Relaxed structures: Pd2Ni3

Films of Pd2Ni3 with (001) faces were cut to different thicknesses. Each has the bulk's composition, and bare surfaces. Indices refer to the conventional cell of the ordered crystal (Immm). On the cubic axes of the simpler crystal in which Ni and Pd aren't told apart, (001) is of the type {110}. The in-plane lattice was held at the bulk's, and all atoms relaxed.

Pd2Ni3 (Immm), spin-polarized, relaxed in PBE (Quantum ESPRESSO):
{"group": "Immm", "cell": {"a": 2.671, "b": 3.549, "c": 13.544}, "sites": [["Ni", "2a", 0, 0, 0], ["Ni", "4i", 0, 0, 0.4111], ["Pd", "4i", 0, 0, 0.1905]]}

The (001) surface of Pd2Ni3 (Immm), 6.8 Å film, spin-polarized, relaxed in PBE (Quantum ESPRESSO):
5
Lattice="3.5492 0 0 0 2.6714 0 0 0 18.1541" pbc="T T F"
Pd 1.775 1.336 6.537
Ni 0 0 7.867
Ni 1.775 1.336 9.077
Ni 0 0 10.287
Pd 1.775 1.336 11.617

The (001) surface of Pd2Ni3 (Immm), 13.5 Å film, spin-polarized, relaxed in PBE (Quantum ESPRESSO):
10
Lattice="3.5492 0 0 0 2.6714 0 0 0 24.9066" pbc="T T F"
Pd 1.775 1.336 6.506
Ni 0 0 7.86
Ni 1.775 1.336 9.056
Ni 0 0 10.278
Pd 1.775 1.336 11.639
Pd 0 0 13.268
Ni 1.775 1.336 14.629
Ni 0 0 15.851
Ni 1.775 1.336 17.047
Pd 0 0 18.401

The (001) surface of Pd2Ni3 (Immm), 20.3 Å film, spin-polarized, relaxed in PBE (Quantum ESPRESSO):
15
Lattice="3.5492 0 0 0 2.6714 0 0 0 31.6591" pbc="T T F"
Pd 1.775 1.336 6.494
Ni 0 0 7.849
Ni 1.775 1.336 9.043
Ni 0 0 10.266
Pd 1.775 1.336 11.625
Pd 0 0 13.246
Ni 1.775 1.336 14.623
Ni 0 0 15.83
Ni 1.775 1.336 17.036
Pd 0 0 18.413
Pd 1.775 1.336 20.034
Ni 0 0 21.393
Ni 1.775 1.336 22.616
Ni 0 0 23.81
Pd 1.775 1.336 25.165
